Relaxed structures: Ba2TiSnO6

In Ba2TiSnO6, every Ba atom was replaced by Ca, Sr or Pb. Each began in the structure of Ba2TiSnO6, and the atoms and the lattice relaxed within its symmetry.

Ca2TiSnO6 (Amm2), unstable to distortion according to a learned potential, relaxed in PBEsol (GPAW):
{"group": "Amm2", "cell": {"a": 7.814, "b": 5.564, "c": 5.732}, "sites": [["Ca", "4c", 0.261, 0, 0.0572], ["O", "4c", 0.2592, 0, 0.4677], ["O", "4d", 0, 0.2315, 0.2161], ["O", "4e", 0.5, 0.2435, 0.2243], ["Sn", "2a", 0, 0, 0.4909], ["Ti", "2b", 0.5, 0, 0.5207]]}

Sr2TiSnO6 (Amm2), unstable to distortion according to a learned potential, relaxed in PBEsol (GPAW):
{"group": "Amm2", "cell": {"a": 7.923, "b": 5.646, "c": 5.664}, "sites": [["O", "4c", 0.2584, 0, 0.4844], ["O", "4d", 0, 0.2485, 0.2406], ["O", "4e", 0.5, 0.2483, 0.7367], ["Sn", "2a", 0, 0, 0.4934], ["Sr", "4c", 0.2586, 0, 0.0058], ["Ti", "2b", 0.5, 0, 0.5138]]}

Pb2TiSnO6 (Amm2), relaxed in PBEsol (GPAW):
{"group": "Amm2", "cell": {"a": 7.92, "b": 5.705, "c": 5.815}, "sites": [["O", "4c", 0.2588, 0, 0.4637], ["O", "4d", 0, 0.2333, 0.2237], ["O", "4e", 0.5, 0.2473, 0.2209], ["Pb", "4c", 0.257, 0, 0.0507], ["Sn", "2a", 0, 0, 0.4986], ["Ti", "2b", 0.5, 0, 0.5255]]}

Sr2TiSnO6 (Amm2), held on the lattice of Ba2TiSnO6, relaxed in PBEsol (GPAW):
{"group": "Amm2", "cell": {"a": 8.055, "b": 5.774, "c": 5.795}, "sites": [["O", "4c", 0.2588, 0, 0.4785], ["O", "4d", 0, 0.2453, 0.2356], ["O", "4e", 0.5, 0.2455, 0.7299], ["Sn", "2a", 0, 0, 0.4934], ["Sr", "4c", 0.258, 0, 0.0188], ["Ti", "2b", 0.5, 0, 0.5231]]}
